Relaxed structures: NaCoO2

In NaCoO2, one Co atom in 8 was replaced by Mn, Zn or Pt. All runs used one cell of 32 atoms, in which the atoms and the lattice relaxed.

Mn substituting for Co in NaCoO2 (P63/mmc), 1 in 8, spin-polarized, relaxed in PBE (VASP):
{"group": "P-3m1", "cell": {"a": 5.865, "c": 10.508}, "sites": [["Co", "1a", 0, 0, 0], ["Co", "3e", 0, 0.5, 0], ["Co", "3f", 0, 0.5, 0.5], ["Mn", "1b", 0, 0, 0.5], ["Na", "2d", "1/3", "2/3", 0.2497], ["Na", "6i", 0.1677, 0.3355, 0.752], ["O", "2d", "1/3", "2/3", 0.5945], ["O", "2d", "1/3", "2/3", 0.9073], ["O", "6i", 0.1663, 0.3326, 0.4052], ["O", "6i", 0.1666, 0.3331, 0.0931]]}

Zn substituting for Co in NaCoO2 (P63/mmc), 1 in 8, spin-polarized, relaxed in PBE (VASP):
{"group": "P-3m1", "cell": {"a": 5.888, "c": 10.526}, "sites": [["Co", "1a", 0, 0, 0], ["Co", "3e", 0, 0.5, 0], ["Co", "3f", 0, 0.5, 0.5], ["Na", "2d", "1/3", "2/3", 0.2449], ["Na", "6i", 0.1665, 0.3329, 0.7488], ["O", "2d", "1/3", "2/3", 0.593], ["O", "2d", "1/3", "2/3", 0.9073], ["O", "6i", 0.1663, 0.3326, 0.0918], ["O", "6i", 0.1779, 0.3557, 0.4022], ["Zn", "1b", 0, 0, 0.5]]}

Pt substituting for Co in NaCoO2 (P63/mmc), 1 in 8, spin-polarized, relaxed in PBE (VASP):
{"group": "P-3m1", "cell": {"a": 5.941, "c": 10.516}, "sites": [["Co", "1a", 0, 0, 0], ["Co", "3e", 0, 0.5, 0], ["Co", "3f", 0, 0.5, 0.5], ["Na", "2d", "1/3", "2/3", 0.2432], ["Na", "6i", 0.1683, 0.3366, 0.7545], ["O", "2d", "1/3", "2/3", 0.5928], ["O", "2d", "1/3", "2/3", 0.9082], ["O", "6i", 0.1665, 0.3329, 0.0921], ["O", "6i", 0.1718, 0.3436, 0.4024], ["Pt", "1b", 0, 0, 0.5]]}
